Crystal record: Ag3Cu2NiSn2 (Pm)

The starting structure is that of Ag3Sn (Pmmn), with 1/6 of the Ag replaced by Ni and 1/3 of the Ag replaced by Cu in one ordered arrangement.

Method
Structure relaxed by PBE in the program VASP. Relaxed separately: the machine-learned potential PET-OMat-S.

Computing times, on virtual CPUs of a shared server
Method | k-points | One run
PBE (VASP) | 8×8×7 | 3.2 min on 4 CPUs
PET-OMat-S | n/a | under 1 s on 1 CPU
One run is the wall time to compute the 8-atom cell from scratch, at fixed geometry with those k-points, plus any analysis of its bands, orbitals and charges, which differs between methods.

The density of states is a broadened average over interpolated bands, and can be 20% or more from the value at the Fermi level itself. The properties listed below are for a state with no moment on Ni. The k-mesh alone can make changes of about 3% in the density of states, so its trend here is hardly resolved.

Structure
The crystal is monoclinic (Pm). Its primitive cell in POSCAR format:
Ag3Cu2NiSn2
1.0
5.0373 0 -0.0002
0 4.5651 0
-0.0859 0 5.8277
Ni Cu Ag Sn
1 2 3 2
Direct
0.2036 0 0.257
0.6654 0 0.5004
0.8138 0.5 0.748
0.3107 0.5 0.9908
0.133 0 0.7324
0.8518 0.5 0.2667
0.6755 0 0.013
0.3463 0.5 0.4917

Properties
Formation energy (eV/atom): PBE gives 0.047, PET-OMat-S gives 0.040
Volume per atom (Å³): PBE gives 16.75, PET-OMat-S gives 16.69
Bulk modulus (GPa): PET-OMat-S gives 87
Density of states at E_F (states/eV per atom): PBE gives 0.39

It has no band gap in PBE.

Stability
At 0 K, PET-OMat-S finds no imaginary vibration in a supercell of 64 atoms. In PBE it is unstable against its elements.